Relaxed structures: NbAl3

The amount of As in NbAl3 was varied, by putting it in place of one Nb atom in cells of 36 and 20 atoms. In each cell the atoms and the lattice relaxed.

NbAl3 (I4/mmm), relaxed in vdW-DF3-opt1 (Quantum ESPRESSO):
{"group": "I4/mmm", "cell": {"a": 3.827, "c": 8.591}, "sites": [["Al", "2b", 0, 0, 0.5], ["Al", "4d", 0, 0.5, 0.25], ["Nb", "2a", 0, 0, 0]]}

As substituting for Nb in NbAl3 (I4/mmm), 11.1% As, relaxed in r2SCAN (our DFT code):
{"group": "I4mm", "cell": {"a": 11.556, "c": 8.642}, "sites": [["Al", "2a", 0, 0, 0.4918], ["Al", "4b", 0, 0.5, 0.2527], ["Al", "8c", 0.1615, 0.1615, 0.0051], ["Al", "8d", 0, 0.1686, 0.2532], ["Al", "8d", 0, 0.176, 0.7428], ["Al", "8d", 0, 0.3334, 0.4957], ["Al", "16e", 0.1668, 0.3328, 0.2549], ["As", "2a", 0, 0, 0.9092], ["Nb", "8c", 0.1671, 0.1671, 0.5025], ["Nb", "8d", 0, 0.3351, 0.0054]]}

As substituting for Nb in NbAl3 (I4/mmm), 11.1% As, relaxed in PBEsol (Quantum ESPRESSO):
{"group": "I4mm", "cell": {"a": 11.52, "c": 8.624}, "sites": [["Al", "2a", 0, 0, 0.4946], ["Al", "4b", 0, 0.5, 0.2524], ["Al", "8c", 0.1619, 0.1619, 0.005], ["Al", "8d", 0, 0.1682, 0.2528], ["Al", "8d", 0, 0.1758, 0.7426], ["Al", "8d", 0, 0.3334, 0.4958], ["Al", "16e", 0.1668, 0.3328, 0.2546], ["As", "2a", 0, 0, 0.9138], ["Nb", "8c", 0.167, 0.167, 0.5022], ["Nb", "8d", 0, 0.3352, 0.0051]]}

As substituting for Nb in NbAl3 (I4/mmm), 11.1% As, relaxed in LDA (our DFT code):
{"group": "I4mm", "cell": {"a": 11.437, "c": 8.569}, "sites": [["Al", "2a", 0, 0, 0.4941], ["Al", "4b", 0, 0.5, 0.2524], ["Al", "8c", 0.1617, 0.1617, 0.0052], ["Al", "8d", 0, 0.1684, 0.253], ["Al", "8d", 0, 0.1759, 0.7424], ["Al", "8d", 0, 0.3334, 0.4957], ["Al", "16e", 0.1668, 0.3328, 0.2547], ["As", "2a", 0, 0, 0.9121], ["Nb", "8c", 0.167, 0.167, 0.5023], ["Nb", "8d", 0, 0.3352, 0.0053]]}

As substituting for Nb in NbAl3 (I4/mmm), 11.1% As, relaxed in vdW-DF3-opt1 (Quantum ESPRESSO):
{"group": "I4mm", "cell": {"a": 11.541, "c": 8.656}, "sites": [["Al", "2a", 0, 0, 0.4944], ["Al", "4b", 0, 0.5, 0.2524], ["Al", "8c", 0.1619, 0.1619, 0.0063], ["Al", "8d", 0, 0.1682, 0.253], ["Al", "8d", 0, 0.1764, 0.7424], ["Al", "8d", 0, 0.3334, 0.4953], ["Al", "16e", 0.1669, 0.3328, 0.2551], ["As", "2a", 0, 0, 0.9113], ["Nb", "8c", 0.167, 0.167, 0.5024], ["Nb", "8d", 0, 0.3351, 0.0055]]}

As substituting for Nb in NbAl3 (I4/mmm), 11.1% As, relaxed in r2SCAN+rVV10 (our DFT code):
{"group": "I4mm", "cell": {"a": 11.539, "c": 8.628}, "sites": [["Al", "2a", 0, 0, 0.4922], ["Al", "4b", 0, 0.5, 0.2527], ["Al", "8c", 0.1615, 0.1615, 0.005], ["Al", "8d", 0, 0.1685, 0.2531], ["Al", "8d", 0, 0.1759, 0.7428], ["Al", "8d", 0, 0.3334, 0.4958], ["Al", "16e", 0.1668, 0.3328, 0.2549], ["As", "2a", 0, 0, 0.9098], ["Nb", "8c", 0.1671, 0.1671, 0.5025], ["Nb", "8d", 0, 0.3351, 0.0054]]}

As substituting for Nb in NbAl3 (I4/mmm), 11.1% As, relaxed in HSE06 (our DFT code):
{"group": "I4mm", "cell": {"a": 11.54, "c": 8.656}, "sites": [["Al", "2a", 0, 0, 0.4925], ["Al", "4b", 0, 0.5, 0.2527], ["Al", "8c", 0.1617, 0.1617, 0.0051], ["Al", "8d", 0, 0.1685, 0.2534], ["Al", "8d", 0, 0.1762, 0.7426], ["Al", "8d", 0, 0.3334, 0.4956], ["Al", "16e", 0.1668, 0.3328, 0.2553], ["As", "2a", 0, 0, 0.9072], ["Nb", "8c", 0.1668, 0.1668, 0.5021], ["Nb", "8d", 0, 0.335, 0.0055]]}

As substituting for Nb in NbAl3 (I4/mmm), 11.1% As, relaxed in HSE12s (our DFT code):
{"group": "I4mm", "cell": {"a": 11.532, "c": 8.642}, "sites": [["Al", "2a", 0, 0, 0.4924], ["Al", "4b", 0, 0.5, 0.2527], ["Al", "8c", 0.1617, 0.1617, 0.0052], ["Al", "8d", 0, 0.1686, 0.2533], ["Al", "8d", 0, 0.1761, 0.7427], ["Al", "8d", 0, "1/3", 0.4957], ["Al", "16e", 0.1668, 0.3329, 0.2552], ["As", "2a", 0, 0, 0.9075], ["Nb", "8c", 0.1668, 0.1668, 0.5021], ["Nb", "8d", 0, 0.335, 0.0055]]}

As substituting for Nb in NbAl3 (I4/mmm), 20% As, relaxed in r2SCAN (our DFT code):
{"group": "I4", "cell": {"a": 8.643, "c": 8.687}, "sites": [["Al", "2a", 0, 0, 0.5109], ["Al", "4b", 0, 0.5, 0.2429], ["Al", "8c", 0.0947, 0.2877, 0.0003], ["Al", "8c", 0.0987, 0.7961, 0.7442], ["Al", "8c", 0.1054, 0.7893, 0.2584], ["As", "2a", 0, 0, 0.0891], ["Nb", "8c", 0.0974, 0.2986, 0.4958]]}

As substituting for Nb in NbAl3 (I4/mmm), 20% As, relaxed in PBEsol (Quantum ESPRESSO):
{"group": "I4", "cell": {"a": 8.621, "c": 8.664}, "sites": [["Al", "2a", 0, 0, 0.5083], ["Al", "4b", 0, 0.5, 0.2435], ["Al", "8c", 0.095, 0.2887, 0.0003], ["Al", "8c", 0.0985, 0.7964, 0.745], ["Al", "8c", 0.1054, 0.7897, 0.2586], ["As", "2a", 0, 0, 0.0844], ["Nb", "8c", 0.0973, 0.2984, 0.4964]]}

As substituting for Nb in NbAl3 (I4/mmm), 20% As, relaxed in LDA (our DFT code):
{"group": "I4", "cell": {"a": 8.555, "c": 8.612}, "sites": [["Al", "2a", 0, 0, 0.5088], ["Al", "4b", 0, 0.5, 0.2432], ["Al", "8c", 0.0948, 0.2882, 0.0002], ["Al", "8c", 0.0985, 0.7962, 0.7446], ["Al", "8c", 0.1054, 0.7895, 0.2588], ["As", "2a", 0, 0, 0.0863], ["Nb", "8c", 0.0972, 0.2985, 0.4962]]}

As substituting for Nb in NbAl3 (I4/mmm), 20% As, relaxed in vdW-DF3-opt1 (Quantum ESPRESSO):
{"group": "I4", "cell": {"a": 8.635, "c": 8.704}, "sites": [["Al", "2a", 0, 0, 0.5094], ["Al", "4b", 0, 0.5, 0.2428], ["Al", "8c", 0.095, 0.2886, 0.9998], ["Al", "8c", 0.0982, 0.7963, 0.7448], ["Al", "8c", 0.1055, 0.7891, 0.259], ["As", "2a", 0, 0, 0.0869], ["Nb", "8c", 0.0976, 0.2986, 0.4962]]}

As substituting for Nb in NbAl3 (I4/mmm), 20% As, relaxed in r2SCAN+rVV10 (our DFT code):
{"group": "I4", "cell": {"a": 8.628, "c": 8.674}, "sites": [["Al", "2a", 0, 0, 0.5105], ["Al", "4b", 0, 0.5, 0.2429], ["Al", "8c", 0.0947, 0.2876, 0.0004], ["Al", "8c", 0.0986, 0.7963, 0.7443], ["Al", "8c", 0.1055, 0.7893, 0.2584], ["As", "2a", 0, 0, 0.0886], ["Nb", "8c", 0.0973, 0.2986, 0.4958]]}

As substituting for Nb in NbAl3 (I4/mmm), 20% As, relaxed in HSE06 (our DFT code):
{"group": "I4", "cell": {"a": 8.631, "c": 8.709}, "sites": [["Al", "2a", 0, 0, 0.5103], ["Al", "4b", 0, 0.5, 0.2423], ["Al", "8c", 0.0944, 0.2875, 0.0002], ["Al", "8c", 0.0986, 0.7961, 0.7434], ["Al", "8c", 0.1053, 0.7892, 0.2591], ["As", "2a", 0, 0, 0.0912], ["Nb", "8c", 0.098, 0.2987, 0.496]]}

As substituting for Nb in NbAl3 (I4/mmm), 20% As, relaxed in HSE12s (our DFT code):
{"group": "I4", "cell": {"a": 8.626, "c": 8.693}, "sites": [["Al", "2a", 0, 0, 0.5103], ["Al", "4b", 0, 0.5, 0.2424], ["Al", "8c", 0.0944, 0.2876, 0.0002], ["Al", "8c", 0.0987, 0.7959, 0.7435], ["Al", "8c", 0.1052, 0.7893, 0.259], ["As", "2a", 0, 0, 0.091], ["Nb", "8c", 0.098, 0.2986, 0.496]]}
